Relaxed structures from a DFT study of Cu on Ta's site in Ta3N5 (Cmcm)

They can include metastable forms and reference structures, such as a clean host or a free molecule. Learned potentials proposed many of the starting structures, and made any amorphous part.

A periodic cell (CuN50Ta29, charge +3, atomic moments summing to 0.9 μB), relaxed in r2SCAN:
80
Lattice="0 -10.2616 0 0 0 10.2984 -9.6807 -5.1308 0" pbc="T T T"
Ta -9.675 -6.817 0.522
Ta -7.721 -11.669 0.636
Ta -3.874 -11.629 0.631
N -0.001 -7.22 0.579
Ta -5.794 -6.492 0.624
Ta -1.951 -6.539 0.644
N -5.802 -12.247 0.729
N -3.878 -7.122 0.727
N -7.724 -7.072 0.805
N -1.95 -1.942 0.8
N -7.746 -9.794 1.203
N -3.875 -9.778 1.225
N -1.93 -4.66 1.201
N -5.818 -4.643 1.226
N 0 -9.709 2.197
Cu -0.001 -7.521 2.535
N -7.719 -12.557 2.562
Ta -7.717 -8.283 2.567
Ta -3.87 -8.237 2.565
N -5.783 -7.582 2.571
N -1.966 -7.401 2.558
Ta -1.978 -3.154 2.567
Ta -5.83 -3.105 2.567
N -3.897 -2.456 2.572
N -0.002 -2.515 2.574
N -0.018 -10.072 3.258
N -7.751 -9.802 3.935
N -3.852 -9.783 3.909
N -5.822 -4.652 3.917
N -1.923 -4.67 3.936
N -7.729 -7.085 4.349
N -5.807 -12.246 4.405
N -3.874 -7.127 4.407
N -1.951 -1.959 4.354
Ta -7.732 -11.685 4.49
Ta -3.877 -11.633 4.511
N -0.003 -7.279 4.514
Ta -1.944 -6.553 4.482
Ta -5.797 -6.504 4.516
Ta -9.678 -6.828 4.646
Ta -3.9 -8.906 5.744
Ta -5.783 -3.771 5.748
Ta -7.696 -8.953 5.769
Ta -1.99 -3.82 5.767
N -9.677 -8.303 5.898
N -5.83 -8.303 5.917
N -3.849 -3.174 5.916
N -7.71 -13.451 5.952
Ta -0.005 -8.718 5.978
N -1.969 -8.323 5.951
N -9.678 -5.564 6.214
N -7.705 -10.759 6.374
N -3.876 -10.752 6.357
N -5.799 -5.618 6.357
N -1.991 -5.628 6.371
N -5.729 -12.924 7.721
Ta -7.567 -12.239 7.716
Ta -3.8 -12.232 7.721
N -7.818 -7.77 7.729
N -3.942 -7.808 7.718
N -0.002 -7.742 7.71
Ta -5.855 -7.108 7.716
Ta -2.097 -7.103 7.716
Ta -9.668 -6.962 7.729
N -1.854 -2.641 7.729
N -7.683 -10.743 9.053
N -3.855 -10.747 9.08
N -5.801 -5.619 9.074
N -2.003 -5.611 9.05
N -9.678 -5.544 9.272
Ta -0.004 -8.697 9.448
N -7.707 -13.442 9.486
N -5.827 -8.294 9.526
N -1.97 -8.308 9.488
N -3.855 -3.168 9.531
N -9.678 -8.278 9.583
Ta -7.688 -8.937 9.665
Ta -3.899 -8.898 9.685
Ta -5.787 -3.775 9.685
Ta -2.001 -3.807 9.662

A periodic cell (CuN50Ta29, charge -4), relaxed in r2SCAN:
80
Lattice="0 -10.2616 0 0 0 10.2984 -9.6807 -5.1308 0" pbc="T T T"
Ta -7.748 -11.641 0.612
Ta -3.864 -11.638 0.624
Ta -9.676 -6.481 0.619
Ta -5.806 -6.509 0.624
Ta -1.919 -6.51 0.613
N 0 -7.073 0.728
N -5.799 -12.237 0.759
N -7.745 -7.095 0.762
N -3.879 -7.106 0.758
N -1.935 -1.963 0.763
N -9.669 -14.895 1.167
N -7.747 -9.791 1.241
N -3.9 -9.784 1.229
N -5.786 -4.654 1.228
N -1.942 -4.66 1.239
N -7.718 -12.712 2.564
Ta -7.774 -8.254 2.592
Ta -0.013 -8.26 2.627
Ta -3.893 -8.242 2.58
N -1.964 -7.589 2.567
N -5.821 -7.548 2.568
Ta -5.81 -3.11 2.587
Ta -1.931 -3.122 2.594
N -0.003 -2.485 2.556
N -3.862 -2.409 2.568
N -0.012 -9.789 3.76
N -7.655 -9.767 3.933
N -3.867 -9.774 3.922
N -5.808 -4.643 3.923
N -2.027 -4.638 3.93
N 0 -6.83 4.19
N -5.788 -12.231 4.375
N -7.759 -7.071 4.387
N -3.894 -7.095 4.374
N -1.925 -1.949 4.393
Ta -3.856 -11.619 4.548
Ta -5.822 -6.488 4.55
Ta -7.777 -11.669 4.555
Ta -1.9 -6.542 4.559
Ta -9.678 -6.373 4.585
Cu -9.654 -14.245 5.745
Ta -7.742 -8.904 5.748
Ta -1.938 -3.774 5.742
Ta -3.815 -8.847 5.769
Ta -5.864 -3.716 5.776
N -7.756 -13.353 5.892
N -9.679 -8.437 5.926
N -5.792 -8.272 5.908
N -1.924 -8.222 5.896
N -3.882 -3.143 5.911
N -7.708 -10.73 6.392
N -3.83 -10.73 6.382
N -9.663 -5.755 6.418
N -5.849 -5.599 6.381
N -1.96 -5.601 6.392
N -5.791 -12.983 7.732
Ta -7.775 -12.302 7.673
Ta -3.856 -12.287 7.712
N -7.727 -7.865 7.743
N -3.888 -7.855 7.74
Ta -9.674 -7.171 7.676
Ta -5.808 -7.159 7.714
Ta -1.886 -7.175 7.674
N -1.948 -2.723 7.739
N -9.677 -12.784 7.901
N -7.692 -10.748 9.081
N -3.882 -10.746 9.071
N -5.793 -5.616 9.071
N -1.983 -5.618 9.082
N -0.002 -0.505 9.071
N -7.72 -13.443 9.544
N -1.956 -8.318 9.543
Ta -0.005 -8.894 9.63
N -5.813 -8.284 9.553
N -3.868 -3.151 9.552
N 0 -3.207 9.576
Ta -7.758 -8.906 9.679
Ta -3.882 -8.893 9.673
Ta -5.809 -3.764 9.678
Ta -1.934 -3.776 9.678

A periodic cell (CuN50Ta29, charge -2), relaxed in r2SCAN:
80
Lattice="0 -10.2616 0 0 0 10.2984 -9.6807 -5.1308 0" pbc="T T T"
Ta -7.732 -11.615 0.614
Ta -3.86 -11.618 0.627
Ta -9.674 -6.479 0.605
Ta -5.812 -6.489 0.626
Ta -1.938 -6.483 0.616
N -0.001 -7.068 0.736
N -5.798 -12.219 0.77
N -7.749 -7.077 0.776
N -3.882 -7.088 0.768
N -1.932 -1.948 0.778
N -7.749 -9.767 1.227
N -3.882 -9.769 1.24
N -0.001 -9.764 1.212
N -5.801 -4.637 1.238
N -1.935 -4.636 1.229
N -0.004 -2.479 2.549
N -7.749 -12.66 2.58
Ta -7.772 -8.258 2.583
Ta -3.883 -8.232 2.578
Ta -0.013 -8.235 2.556
N -5.811 -7.571 2.581
N -1.94 -7.529 2.579
Ta -5.823 -3.1 2.583
Ta -1.934 -3.124 2.583
N -3.878 -2.436 2.585
N -0.007 -9.842 3.711
N -7.801 -9.806 3.939
N -3.852 -9.769 3.933
N -1.878 -4.674 3.939
N -5.829 -4.637 3.935
N -5.809 -12.218 4.4
N -0.002 -7.251 4.444
N -7.742 -7.092 4.374
N -3.874 -7.088 4.396
N -1.937 -1.965 4.381
Ta -3.855 -11.622 4.54
Ta -9.676 -6.454 4.541
Ta -5.821 -6.489 4.545
Ta -7.747 -11.691 4.59
Ta -1.936 -6.557 4.593
Cu 0 -8.948 5.509
Ta -7.749 -8.903 5.753
Ta -3.838 -8.875 5.788
Ta -1.921 -3.768 5.751
Ta -5.836 -3.74 5.795
N -9.672 -8.305 5.904
N -5.806 -8.283 5.913
N -3.861 -3.157 5.915
N -7.732 -13.389 5.962
N -1.945 -8.253 5.965
N -9.669 -5.58 6.291
N -7.712 -10.731 6.402
N -3.848 -10.74 6.382
N -5.816 -5.607 6.382
N -1.954 -5.598 6.401
N -5.775 -12.973 7.745
Ta -7.752 -12.295 7.712
Ta -3.846 -12.274 7.719
N -7.749 -7.799 7.731
Ta -1.903 -7.161 7.717
Ta -5.809 -7.143 7.72
Ta -9.669 -7.039 7.677
N -1.914 -2.658 7.727
N -3.894 -7.848 7.752
N -9.674 -12.769 7.925
N -7.719 -10.723 9.083
N -3.877 -10.735 9.083
N -9.671 -5.574 9.066
N -5.794 -5.604 9.081
N -1.96 -5.592 9.085
N -9.678 -8.251 9.523
N -7.712 -13.416 9.567
Ta -0.003 -8.829 9.642
N -5.824 -8.274 9.556
N -1.961 -8.291 9.563
N -3.851 -3.143 9.552
Ta -7.759 -8.878 9.666
Ta -3.89 -8.877 9.677
Ta -5.796 -3.749 9.678
Ta -1.925 -3.747 9.67

A periodic cell (CuN50Ta29, charge -2, atomic moments summing to 1.7 μB), relaxed in r2SCAN:
80
Lattice="0 -10.2616 0 0 0 10.2984 -9.6807 -5.1308 0" pbc="T T T"
Ta -7.74 -11.627 0.605
Ta -3.865 -11.633 0.614
Ta -9.679 -6.497 0.626
Ta -5.809 -6.503 0.616
Ta -1.931 -6.498 0.607
N -0.001 -7.083 0.735
N -5.804 -12.233 0.758
N -7.746 -7.093 0.766
N -3.878 -7.102 0.755
N -1.939 -1.963 0.767
N -7.752 -9.781 1.226
N -3.885 -9.782 1.226
N -0.003 -9.775 1.234
N -5.804 -4.649 1.226
N -1.935 -4.649 1.224
N -7.741 -12.679 2.569
Ta -7.773 -8.253 2.58
Ta -3.889 -8.243 2.572
Ta -0.014 -8.236 2.589
N -5.815 -7.57 2.571
N -1.951 -7.549 2.568
Ta -5.821 -3.11 2.58
Ta -1.935 -3.12 2.581
N -0.006 -2.468 2.556
N -3.874 -2.436 2.576
N -0.004 -9.771 3.837
N -7.746 -9.792 3.931
N -3.866 -9.786 3.918
N -5.814 -4.653 3.92
N -1.936 -4.661 3.929
N -5.803 -12.24 4.388
N -7.752 -7.092 4.379
N -3.884 -7.108 4.384
N -0.004 -7.083 4.368
N -1.929 -1.964 4.384
Ta -3.857 -11.638 4.532
Ta -5.819 -6.501 4.536
Ta -7.756 -11.673 4.552
Ta -1.929 -6.539 4.552
Ta -9.676 -6.418 4.578
Cu -0.003 -8.852 5.747
Ta -7.744 -8.906 5.755
Ta -3.843 -8.893 5.763
Ta -5.837 -3.756 5.774
Ta -1.927 -3.773 5.753
N -7.742 -13.412 5.913
N -9.673 -8.328 5.913
N -5.803 -8.295 5.909
N -1.938 -8.276 5.918
N -3.865 -3.166 5.907
N -3.854 -10.75 6.374
N -7.719 -10.746 6.388
N -9.667 -5.641 6.367
N -5.816 -5.618 6.374
N -1.951 -5.614 6.386
N -5.79 -12.981 7.724
Ta -7.749 -12.309 7.687
Ta -3.852 -12.29 7.712
N -3.881 -7.855 7.732
N -7.739 -7.832 7.732
Ta -5.801 -7.16 7.716
Ta -1.904 -7.179 7.69
Ta -9.668 -7.095 7.686
N -1.924 -2.691 7.726
N -9.673 -12.887 7.816
N -7.732 -10.744 9.07
N -3.873 -10.748 9.069
N -9.676 -5.605 9.088
N -5.798 -5.617 9.068
N -1.944 -5.614 9.069
N -7.728 -13.43 9.545
N -5.814 -8.29 9.545
N -1.945 -8.302 9.544
N -3.862 -3.161 9.541
N -9.679 -8.289 9.551
Ta -7.759 -8.896 9.665
Ta -3.879 -8.891 9.67
Ta -0.001 -8.876 9.669
Ta -5.806 -3.763 9.676
Ta -1.928 -3.768 9.666

A periodic cell (CuN50Ta29, atomic moments summing to 1.6 μB), relaxed in r2SCAN:
80
Lattice="0 -10.2616 0 0 0 10.2984 -9.6807 -5.1308 0" pbc="T T T"
Ta -7.711 -11.677 0.62
Ta -3.87 -11.641 0.635
Ta -5.799 -6.51 0.64
Ta -1.958 -6.541 0.624
N -0.001 -7.116 0.733
Ta -9.674 -6.51 0.663
N -5.796 -12.259 0.766
N -7.746 -7.111 0.76
N -3.881 -7.128 0.76
N -1.933 -1.98 0.763
N -9.677 -14.921 1.183
N -7.733 -9.82 1.24
N -3.865 -9.799 1.242
N -5.813 -4.667 1.24
N -1.962 -4.686 1.24
Ta -0.012 -8.193 2.548
N -0.001 -2.497 2.504
N -7.728 -12.699 2.554
Ta -7.689 -8.307 2.554
Ta -3.873 -8.272 2.591
N -5.794 -7.596 2.564
N -1.957 -7.564 2.554
Ta -2.009 -3.174 2.558
Ta -5.832 -3.141 2.596
N -3.889 -2.46 2.571
N -0.01 -9.882 3.791
N -3.878 -9.795 3.942
N -5.806 -4.665 3.941
N -1.948 -4.656 3.949
N -7.715 -9.788 3.951
N -0.001 -7.044 4.249
N -7.715 -7.13 4.348
N -5.816 -12.25 4.4
N -3.866 -7.115 4.394
Ta -9.677 -6.719 4.36
N -1.963 -1.998 4.356
Ta -3.889 -11.643 4.547
Ta -7.784 -11.675 4.574
Ta -5.787 -6.508 4.556
Ta -1.895 -6.542 4.574
N 0.001 -10.015 5.108
Ta -7.721 -8.878 5.757
Ta -3.831 -8.89 5.789
Ta -5.848 -3.757 5.796
Ta -1.956 -3.744 5.757
N -5.808 -8.309 5.928
N -9.675 -8.094 5.949
N -3.866 -3.179 5.927
N -7.727 -13.358 5.96
N -1.952 -8.225 5.961
Cu 0 -8.61 6.267
N -3.831 -10.758 6.385
N -7.811 -10.711 6.395
N -5.841 -5.628 6.386
N -1.877 -5.577 6.395
Ta -7.72 -12.262 7.709
Ta -3.866 -12.287 7.74
Ta -5.798 -7.161 7.746
Ta -1.946 -7.13 7.709
N -5.775 -12.985 7.753
N -7.728 -7.858 7.775
N -3.9 -7.851 7.762
N -1.945 -2.718 7.769
N -9.677 -12.721 7.925
Ta -9.673 -7.307 7.947
N -9.677 -5.636 8.954
N -7.612 -10.751 9.092
N -3.873 -10.764 9.088
N -5.806 -5.635 9.087
N -2.053 -5.62 9.094
N -7.733 -13.443 9.548
N -1.942 -8.321 9.544
Ta -0.004 -8.879 9.647
N -9.68 -8.373 9.569
N -5.792 -8.307 9.573
N -3.886 -3.174 9.572
Ta -7.667 -8.934 9.699
Ta -3.863 -8.911 9.687
Ta -5.822 -3.784 9.686
Ta -2.018 -3.802 9.702

A periodic cell (CuN50Ta29, charge +2), relaxed in r2SCAN:
80
Lattice="0 -10.2616 0 0 0 10.2984 -9.6807 -5.1308 0" pbc="T T T"
Ta -7.682 -11.657 0.609
Ta -3.868 -11.633 0.63
Ta -5.804 -6.505 0.638
Ta -1.988 -6.526 0.611
N 0 -7.078 0.712
Ta -9.676 -6.506 0.663
N -5.789 -12.254 0.77
N -7.753 -7.111 0.775
N -3.888 -7.127 0.762
N -1.927 -1.982 0.778
N -7.696 -9.812 1.243
N -3.852 -9.796 1.24
N -0.004 -9.772 1.206
N -5.821 -4.664 1.237
N -2.005 -4.681 1.241
Ta -0.01 -8.115 2.441
N -7.731 -12.71 2.548
N -1.952 -7.576 2.546
N 0 -2.522 2.535
Ta -7.665 -8.314 2.562
Ta -3.87 -8.277 2.592
N -5.785 -7.592 2.58
Ta -2.031 -3.187 2.563
Ta -5.833 -3.148 2.598
N -3.897 -2.462 2.592
N -9.656 -15.027 3.827
N -3.895 -9.8 3.947
N -5.816 -4.671 3.946
N -7.722 -9.782 3.958
N -1.933 -4.646 3.956
N 0 -7.07 4.239
N -5.845 -12.268 4.421
N -7.71 -7.096 4.369
N -3.838 -7.133 4.408
N -1.967 -1.955 4.377
Ta 0 -1.695 4.358
Ta -3.916 -11.651 4.541
Ta -7.792 -11.663 4.562
Ta -5.76 -6.516 4.556
Ta -1.883 -6.531 4.562
N -9.675 -15.087 5.066
Ta -7.705 -8.893 5.78
Ta -3.833 -8.911 5.794
Ta -5.86 -3.779 5.801
Ta -1.98 -3.759 5.783
N -5.794 -8.319 5.929
N -9.676 -8.124 5.941
N -3.884 -3.188 5.925
N -7.788 -13.404 5.979
N -1.894 -8.258 5.97
Cu -0.004 -8.552 6.197
N -3.829 -10.763 6.387
N -7.787 -10.726 6.391
N -5.822 -5.634 6.39
N -1.912 -5.591 6.391
N -5.791 -12.98 7.738
Ta -7.705 -12.25 7.733
Ta -3.873 -12.288 7.737
N -3.885 -7.853 7.747
Ta -5.789 -7.162 7.748
Ta -1.957 -7.117 7.731
N -7.727 -7.855 7.767
N -1.946 -2.717 7.758
N -9.679 -12.756 7.87
Ta -9.672 -7.309 7.951
N -9.677 -5.641 8.975
N -3.867 -10.765 9.09
N -7.63 -10.738 9.092
N -5.814 -5.634 9.09
N -2.029 -5.606 9.093
N -7.744 -13.433 9.549
N -1.933 -8.309 9.547
Ta -0.004 -8.89 9.639
N -5.785 -8.305 9.569
N -3.893 -3.172 9.562
N 0.001 -3.225 9.576
Ta -7.661 -8.913 9.705
Ta -3.858 -8.913 9.687
Ta -5.825 -3.784 9.687
Ta -2.024 -3.781 9.706

A periodic cell (CuN50Ta29, charge -3, atomic moments summing to 0.9 μB), relaxed in r2SCAN:
80
Lattice="0 -10.2616 0 0 0 10.2984 -9.6807 -5.1308 0" pbc="T T T"
Ta -7.736 -11.632 0.611
Ta -3.859 -11.633 0.624
Ta -9.675 -6.48 0.603
Ta -5.811 -6.503 0.626
Ta -1.931 -6.502 0.613
N 0.001 -7.077 0.737
N -5.796 -12.233 0.764
N -7.749 -7.087 0.771
N -3.882 -7.103 0.762
N -1.931 -1.958 0.771
N -7.746 -9.784 1.23
N -3.892 -9.782 1.234
N 0 -9.764 1.181
N -5.793 -4.65 1.233
N -1.94 -4.653 1.23
N -7.731 -12.691 2.568
Ta -7.774 -8.262 2.585
Ta -0.011 -8.251 2.587
Ta -3.888 -8.245 2.579
N -5.814 -7.569 2.571
N -1.951 -7.564 2.567
Ta -5.814 -3.112 2.585
Ta -1.929 -3.13 2.585
N -0.002 -2.493 2.553
N -3.868 -2.433 2.575
N -0.001 -9.84 3.734
N -7.739 -9.799 3.934
N -3.864 -9.78 3.928
N -1.941 -4.668 3.933
N -5.813 -4.649 3.927
N -0.001 -7.087 4.342
N -5.799 -12.233 4.385
N -7.748 -7.092 4.377
N -3.883 -7.099 4.381
N -1.932 -1.966 4.382
Ta -3.854 -11.629 4.542
Ta -5.82 -6.496 4.545
Ta -9.676 -6.421 4.549
Ta -7.762 -11.689 4.575
Ta -1.918 -6.557 4.578
Cu -0.009 -8.988 5.58
Ta -7.75 -8.909 5.749
Ta -1.926 -3.776 5.746
Ta -3.839 -8.869 5.78
Ta -5.841 -3.735 5.785
N -7.72 -13.377 5.937
N -9.676 -8.363 5.912
N -5.808 -8.283 5.91
N -1.961 -8.244 5.941
N -3.865 -3.154 5.911
N -9.678 -5.652 6.346
N -7.716 -10.738 6.395
N -3.848 -10.742 6.379
N -5.827 -5.61 6.379
N -1.953 -5.606 6.394
N -5.776 -12.983 7.744
Ta -7.763 -12.309 7.693
Ta -3.85 -12.284 7.715
N -7.745 -7.83 7.732
Ta -5.813 -7.153 7.717
Ta -1.898 -7.179 7.697
Ta -9.673 -7.09 7.662
N -1.928 -2.692 7.73
N -3.902 -7.855 7.752
N -9.677 -12.781 7.91
N -7.703 -10.739 9.081
N -3.88 -10.744 9.077
N -9.673 -5.605 9.061
N -5.794 -5.614 9.075
N -1.974 -5.609 9.082
N 0 -3.161 9.55
N -7.715 -13.434 9.554
Ta -0.004 -8.863 9.637
N -5.825 -8.282 9.556
N -1.96 -8.309 9.551
N -3.855 -3.151 9.554
Ta -7.765 -8.895 9.668
Ta -3.892 -8.888 9.674
Ta -5.798 -3.76 9.677
Ta -1.925 -3.766 9.669

A periodic cell (CuN50Ta29, charge -1, atomic moments summing to 0.8 μB), relaxed in r2SCAN:
80
Lattice="0 -10.2616 0 0 0 10.2984 -9.6807 -5.1308 0" pbc="T T T"
Ta -7.733 -11.612 0.611
Ta -3.863 -11.62 0.62
Ta -9.675 -6.49 0.624
Ta -5.809 -6.49 0.619
Ta -1.937 -6.482 0.613
N -0.001 -7.074 0.739
N -5.802 -12.219 0.766
N -7.747 -7.08 0.774
N -3.878 -7.09 0.765
N -1.935 -1.952 0.775
N -7.754 -9.764 1.223
N -3.879 -9.771 1.232
N -5.806 -4.638 1.231
N -1.927 -4.632 1.224
N -0.004 -9.767 1.255
N -7.753 -12.652 2.582
Ta -7.766 -8.254 2.58
Ta -3.881 -8.234 2.573
Ta -0.011 -8.229 2.565
N -5.81 -7.576 2.579
N -1.938 -7.516 2.58
Ta -5.825 -3.102 2.579
Ta -1.936 -3.118 2.579
N -3.879 -2.441 2.583
N -0.004 -2.446 2.561
N -0.003 -9.793 3.804
N -7.805 -9.8 3.937
N -3.848 -9.777 3.926
N -1.874 -4.667 3.935
N -5.831 -4.643 3.928
N -5.81 -12.225 4.4
N -7.742 -7.099 4.379
N -3.876 -7.095 4.395
N -1.936 -1.968 4.384
Ta -3.856 -11.632 4.529
N -0.004 -7.235 4.464
Ta -5.818 -6.494 4.536
Ta -7.739 -11.678 4.574
Ta -9.675 -6.476 4.565
Ta -1.946 -6.542 4.57
Cu -0.007 -8.875 5.618
Ta -7.744 -8.897 5.758
Ta -3.848 -8.895 5.777
Ta -5.832 -3.756 5.789
Ta -1.926 -3.764 5.758
N -7.749 -13.41 5.941
N -9.672 -8.268 5.905
N -5.805 -8.297 5.911
N -1.93 -8.272 5.945
N -3.862 -3.17 5.908
N -9.67 -5.555 6.31
N -7.713 -10.736 6.395
N -3.864 -10.75 6.374
N -5.805 -5.615 6.376
N -1.959 -5.604 6.392
N -5.787 -12.977 7.726
Ta -7.749 -12.293 7.707
Ta -3.848 -12.279 7.715
N -3.882 -7.853 7.733
N -7.748 -7.798 7.727
Ta -1.904 -7.161 7.713
Ta -5.803 -7.147 7.718
Ta -9.668 -7.033 7.692
N -1.914 -2.657 7.721
N -9.673 -12.829 7.876
N -7.735 -10.725 9.076
N -3.873 -10.74 9.076
N -9.672 -5.566 9.085
N -5.795 -5.608 9.075
N -1.941 -5.594 9.075
N -5.818 -8.279 9.548
N -9.678 -8.237 9.521
N -3.856 -3.151 9.543
N -7.718 -13.413 9.561
N -1.953 -8.286 9.559
Ta -7.756 -8.877 9.663
Ta -3.883 -8.882 9.672
Ta -0.001 -8.833 9.663
Ta -5.801 -3.753 9.677
Ta -1.927 -3.749 9.667

A periodic cell (CuN50Ta29, charge +1, atomic moments summing to 0.9 μB), relaxed in r2SCAN:
80
Lattice="0 -10.2616 0 0 0 10.2984 -9.6807 -5.1308 0" pbc="T T T"
Ta -7.69 -11.665 0.602
Ta -3.866 -11.633 0.634
Ta -5.806 -6.506 0.64
Ta -1.981 -6.534 0.609
N 0 -7.085 0.721
Ta -9.674 -6.506 0.669
N -5.79 -12.253 0.769
N -7.752 -7.11 0.769
N -3.888 -7.125 0.763
N -1.929 -1.982 0.771
N -9.678 -14.907 1.207
N -7.711 -9.818 1.24
N -3.864 -9.794 1.242
N -5.816 -4.664 1.238
N -1.986 -4.686 1.239
Ta -0.01 -8.127 2.469
N -1.954 -7.58 2.549
N -0.001 -2.528 2.512
N -7.731 -12.716 2.551
Ta -7.672 -8.321 2.559
Ta -3.877 -8.271 2.594
N -5.794 -7.594 2.571
Ta -2.025 -3.191 2.556
Ta -5.828 -3.142 2.594
N -3.889 -2.46 2.58
N -0.004 -9.921 3.821
N -3.884 -9.793 3.944
N -5.809 -4.663 3.941
N -7.708 -9.786 3.959
N -1.949 -4.652 3.957
N -0.001 -7.058 4.238
N -5.823 -12.251 4.399
N -7.716 -7.105 4.357
N -3.857 -7.115 4.393
N -1.963 -1.969 4.369
Ta -0.001 -1.677 4.35
Ta -3.904 -11.64 4.546
Ta -7.788 -11.679 4.578
Ta -5.774 -6.506 4.559
Ta -1.889 -6.543 4.573
N -9.639 -15.125 5.079
Ta -7.713 -8.888 5.77
Ta -3.833 -8.894 5.793
Ta -5.845 -3.761 5.795
Ta -1.966 -3.758 5.775
N -5.804 -8.304 5.929
N -3.869 -3.177 5.928
N -7.729 -13.361 5.958
N -1.94 -8.24 5.959
N -9.676 -8.12 5.95
Cu -0.022 -8.604 6.244
N -3.841 -10.756 6.386
N -7.809 -10.716 6.397
N -5.834 -5.626 6.389
N -1.885 -5.587 6.396
Ta -7.716 -12.265 7.711
Ta -3.871 -12.284 7.739
Ta -5.794 -7.156 7.746
Ta -1.949 -7.131 7.718
N -5.778 -12.981 7.752
N -7.729 -7.853 7.774
N -3.895 -7.849 7.761
N -1.945 -2.717 7.766
N -9.678 -12.743 7.916
Ta -9.673 -7.308 7.953
N -9.678 -5.637 8.969
N -3.869 -10.762 9.09
N -7.618 -10.746 9.088
N -5.809 -5.631 9.09
N -2.048 -5.615 9.091
N -7.736 -13.439 9.552
Ta -0.005 -8.88 9.634
N -9.679 -8.364 9.576
N -5.793 -8.302 9.573
N -1.942 -8.316 9.551
N -3.886 -3.169 9.57
Ta -7.664 -8.924 9.7
Ta -3.866 -8.91 9.687
Ta -5.821 -3.78 9.684
Ta -2.021 -3.79 9.7

A periodic cell (CuN50Ta29, atomic moments summing to 1.6 μB), relaxed in r2SCAN:
80
Lattice="0 -10.2616 0 0 0 10.2984 -9.6807 -5.1308 0" pbc="T T T"
Ta -7.721 -11.637 0.585
Ta -3.874 -11.623 0.617
Ta -5.824 -6.496 0.609
Ta -1.976 -6.505 0.588
Ta -0.008 -1.532 0.563
N -5.812 -12.223 0.745
N -0.015 -7.207 0.686
N -3.894 -7.098 0.746
N -7.744 -7.102 0.772
N -1.962 -1.977 0.766
N -7.773 -9.795 1.202
N -3.89 -9.771 1.218
N -1.943 -4.662 1.203
N -5.818 -4.639 1.214
N -0.01 -10.028 1.783
N -0.016 -2.574 2.527
N -7.751 -12.638 2.562
Ta -7.782 -8.276 2.576
Ta -3.912 -8.229 2.571
Ta -0.022 -8.091 2.585
N -5.816 -7.566 2.566
N -1.959 -7.493 2.562
Ta -5.816 -3.098 2.575
Ta -1.944 -3.145 2.575
N -3.893 -2.431 2.571
N -0.014 -10.04 3.152
N -7.77 -9.79 3.936
N -3.883 -9.77 3.909
N -1.93 -4.658 3.936
N -5.827 -4.636 3.908
N -7.766 -7.07 4.346
N -5.822 -12.225 4.385
N -0.016 -7.166 4.405
N -3.893 -7.093 4.378
N -1.94 -1.935 4.352
Ta -3.875 -11.621 4.514
Ta -5.831 -6.481 4.517
Ta -7.762 -11.67 4.561
Ta -1.95 -6.542 4.558
Ta -0.01 -1.357 4.612
Ta -7.753 -8.888 5.744
Ta -1.953 -3.754 5.742
Ta -3.87 -8.88 5.755
Cu -0.02 -8.751 5.845
Ta -5.841 -3.745 5.766
N -7.743 -13.404 5.923
N -5.835 -8.282 5.9
N -1.97 -8.264 5.924
N -3.866 -3.15 5.897
N -0.009 -3.094 5.861
N -0.008 -0.416 6.289
N -7.746 -10.722 6.384
N -3.869 -10.734 6.358
N -5.833 -5.605 6.358
N -1.976 -5.587 6.384
N -5.785 -12.943 7.71
Ta -7.701 -12.281 7.666
Ta -3.847 -12.257 7.702
N -7.793 -7.784 7.718
N -3.921 -7.82 7.721
Ta -2 -7.15 7.665
Ta -5.845 -7.13 7.702
N -1.907 -2.642 7.717
Ta -0.004 -1.856 7.663
N -0.013 -7.707 7.817
N -7.716 -10.738 9.059
N -3.887 -10.741 9.068
N -5.81 -5.609 9.063
N -1.986 -5.609 9.059
N -0.012 -0.404 9.205
N -7.72 -13.432 9.523
Ta -0.02 -8.711 9.462
N -5.841 -8.281 9.525
N -1.986 -8.303 9.521
N -3.868 -3.155 9.52
N -0.012 -3.132 9.549
Ta -7.754 -8.902 9.653
Ta -3.913 -8.891 9.666
Ta -5.803 -3.764 9.669
Ta -1.965 -3.772 9.653
